Relaxed structures: WS2

Biaxial strain was applied to WS2 in the (0001) plane. Positive strain is tensile. The atoms and the rest of the lattice relaxed, so that the only stress is the imposed one.

WS2 (R3m), +1.5% biaxial strain in the (0001) plane, relaxed in r2SCAN+D3(BJ) (VASP):
{"group": "R3m", "cell": {"a": 3.218, "c": 18.417}, "sites": [["S", "3a", 0, 0, 0.5822], ["S", "3a", 0, 0, 0.7498], ["W", "3a", 0, 0, 0.9993]]}

WS2 (R3m), +1.5% biaxial strain in the (0001) plane, relaxed in rev-vdW-DF2 (Quantum ESPRESSO):
{"group": "R3m", "cell": {"a": 3.222, "c": 18.393}, "sites": [["S", "3a", 0, 0, 0.5812], ["S", "3a", 0, 0, 0.7508], ["W", "3a", 0, 0, 0.9993]]}

WS2 (R3m), +1.5% biaxial strain in the (0001) plane, relaxed in LDA (GPAW):
{"group": "R3m", "cell": {"a": 3.174, "c": 17.963}, "sites": [["S", "3a", 0, 0, 0.2482], ["S", "3a", 0, 0, 0.4198], ["W", "3a", 0, 0, 0.0007]]}

WS2 (R3m), +3% biaxial strain in the (0001) plane, relaxed in r2SCAN+D3(BJ) (VASP):
{"group": "R3m", "cell": {"a": 3.266, "c": 18.28}, "sites": [["S", "3a", 0, 0, 0.2504], ["S", "3a", 0, 0, 0.4176], ["W", "3a", 0, 0, 0.0007]]}

WS2 (R3m), +3% biaxial strain in the (0001) plane, relaxed in rev-vdW-DF2 (Quantum ESPRESSO):
{"group": "R3m", "cell": {"a": 3.269, "c": 18.231}, "sites": [["S", "3a", 0, 0, 0.2493], ["S", "3a", 0, 0, 0.4187], ["W", "3a", 0, 0, 0.0007]]}

WS2 (R3m), +3% biaxial strain in the (0001) plane, relaxed in LDA (GPAW):
{"group": "R3m", "cell": {"a": 3.221, "c": 17.793}, "sites": [["S", "3a", 0, 0, 0.5803], ["S", "3a", 0, 0, 0.7517], ["W", "3a", 0, 0, 0.9993]]}

WS2 (R3m), +4.5% biaxial strain in the (0001) plane, relaxed in r2SCAN+D3(BJ) (VASP):
{"group": "R3m", "cell": {"a": 3.314, "c": 18.144}, "sites": [["S", "3a", 0, 0, 0.2506], ["S", "3a", 0, 0, 0.4175], ["W", "3a", 0, 0, 0.0007]]}

WS2 (R3m), +4.5% biaxial strain in the (0001) plane, relaxed in rev-vdW-DF2 (Quantum ESPRESSO):
{"group": "R3m", "cell": {"a": 3.317, "c": 18.082}, "sites": [["S", "3a", 0, 0, 0.5814], ["S", "3a", 0, 0, 0.7505], ["W", "3a", 0, 0, 0.9993]]}

WS2 (R3m), +4.5% biaxial strain in the (0001) plane, relaxed in LDA (GPAW):
{"group": "R3m", "cell": {"a": 3.268, "c": 17.626}, "sites": [["S", "3a", 0, 0, 0.2484], ["S", "3a", 0, 0, 0.4196], ["W", "3a", 0, 0, 0.0007]]}

WS2 (R3m), +4.5% biaxial strain in the (0001) plane, relaxed in r2SCAN+rVV10 (VASP):
{"group": "R3m", "cell": {"a": 3.311, "c": 18.222}, "sites": [["S", "3a", 0, 0, 0.2509], ["S", "3a", 0, 0, 0.4171], ["W", "3a", 0, 0, 0.0007]]}

WS2 (R3m), +4.5% biaxial strain in the (0001) plane, other dimensions held, relaxed in r2SCAN+D3(BJ) (VASP):
{"group": "R3m", "cell": {"a": 3.314, "c": 18.558}, "sites": [["S", "3a", 0, 0, 0.2523], ["S", "3a", 0, 0, 0.4157], ["W", "3a", 0, 0, 0.0007]]}

WS2 (R3m), +4.5% biaxial strain in the (0001) plane, other dimensions held, relaxed in rev-vdW-DF2 (Quantum ESPRESSO):
{"group": "R3m", "cell": {"a": 3.317, "c": 18.547}, "sites": [["S", "3a", 0, 0, 0.5834], ["S", "3a", 0, 0, 0.7485], ["W", "3a", 0, 0, 0.9993]]}

WS2 (R3m), +4.5% biaxial strain in the (0001) plane, other dimensions held, relaxed in LDA (GPAW):
{"group": "R3m", "cell": {"a": 3.268, "c": 18.139}, "sites": [["S", "3a", 0, 0, 0.2507], ["S", "3a", 0, 0, 0.4173], ["W", "3a", 0, 0, 0.0007]]}
